Crystal record: Ba2SrCoSe6 (Fm-3m)

This crystal was built from Ba2SrIrO6 (R-3m) by replacing O by Se, then replacing Ir by Co.

Method
VASP relaxed the cell in r2SCAN, with PBE PAW potentials (Co, Se, Sr_sv, Ba_sv_GW), a 520 eV cutoff, Gaussian smearing of 0.1 eV. That geometry also served for the hybrid HSE06 (VASP). A copy was also relaxed with PBEsol (Quantum ESPRESSO) and the machine-learned potential PET-OMat-S.

Computing times, on virtual CPUs of a shared Intel Xeon server
Method | k-points | One run
r2SCAN (VASP) | 6×6×6 | not given
PBEsol (Quantum ESPRESSO) | 6×6×6 | 2.5 min on 8 CPUs
TM (VASP) | 6×6×6 | not given
HSE06 (VASP) | 6×6×6 | not given
PET-OMat-S | n/a | under 1 s on 1 CPU
One run is the wall time to compute the 10-atom cell from scratch, at fixed geometry with those k-points, plus any analysis of its bands, orbitals and charges, which differs between methods. HSE06 (VASP) takes its exact exchange from every second k-point along each axis.

A machine-learned potential finds that this structure, once disturbed, distorts and gains at least 111 meV per atom. Under r2SCAN, the cell relaxed in another spin state than its last run found. The relaxed state has a net moment of 0.0 μB per cell, against 0.7, and lies 0.003 eV per cell higher. HSE06 tends to make a metal's bands too wide and its moments too large, so a GGA is often nearer to measurement. The density of states is a broadened average over interpolated bands, and can be 20% or more from the value at the Fermi level itself. The spins were started parallel, and another order may lie lower.

Structure
Cubic, Fm-3m (No. 225), with a = 10.453 Å
Se 24e (0, 0, 0.2765)
Sr 4a (0, 0, 0)
Ba 8c (1/4, 1/4, 1/4)
Co 4b (0, 0, 1/2)

Stability
At 0 K, PET-OMat-S finds it unstable, with imaginary vibration at the zone centre (down to 40i cm⁻¹).

Properties
Property | r2SCAN | HSE06 | PBEsol | PET-OMat-S
Formation energy (eV/atom) | −1.201 | n/a | −1.039 | −1.023
Spin moment per atom (μB) | 0.07 | 0.15 | 0.07 | n/a
Volume per atom (Å³) | 28.55 | n/a | 27.22 | 28.94
Density of states at E_F (states/eV per atom) | 1.22 | 0.66 | 1.15 | n/a

It has no band gap in r2SCAN, and the states at the Fermi level are mainly Se p and Co d. It has none in HSE06 either.